Relaxed structures: HfPd2

The amount of Y in strained HfPd2 was varied, by putting it in place of one Hf atom in cells of 27 and 15 atoms. In each cell the atoms and the lattice normal to the strained plane relaxed.

HfPd2 (I4/mmm), under +2.4% of biaxial strain in the (001) plane, relaxed in r2SCAN (GPAW):
{"group": "I4/mmm", "cell": {"a": 3.51, "c": 8.498}, "sites": [["Hf", "2a", 0, 0, 0], ["Pd", "4e", 0, 0, 0.3372]]}

Y substituting for Hf in HfPd2 (I4/mmm), under +2.4% of biaxial strain in the (001) plane, 11.1% Y, relaxed in PBE (VASP):
{"group": "I4/mmm", "cell": {"a": 10.531, "c": 8.642}, "sites": [["Hf", "8h", 0.1661, 0.1661, 0.5], ["Hf", "8i", 0, 0.3351, 0], ["Pd", "4e", 0, 0, 0.3407], ["Pd", "16m", 0.1714, 0.1714, 0.1622], ["Pd", "16n", 0, 0.3331, 0.3379], ["Y", "2a", 0, 0, 0]]}

Y substituting for Hf in HfPd2 (I4/mmm), under +2.4% of biaxial strain in the (001) plane, 20% Y, relaxed in PBE (VASP):
{"group": "I4/m", "cell": {"a": 7.849, "c": 8.716}, "sites": [["Hf", "8h", 0.1013, 0.2999, 0.5], ["Pd", "4e", 0, 0, 0.3399], ["Pd", "16i", 0.1095, 0.3133, 0.1622], ["Y", "2a", 0, 0, 0]]}

Y substituting for Hf in HfPd2 (I4/mmm), under +2.4% of biaxial strain in the (001) plane, 20% Y, relaxed in r2SCAN (GPAW):
{"group": "I4/m", "cell": {"a": 7.849, "c": 8.631}, "sites": [["Hf", "8h", 0.1013, 0.2998, 0.5], ["Pd", "4e", 0, 0, 0.3393], ["Pd", "16i", 0.1096, 0.3131, 0.1629], ["Y", "2a", 0, 0, 0]]}
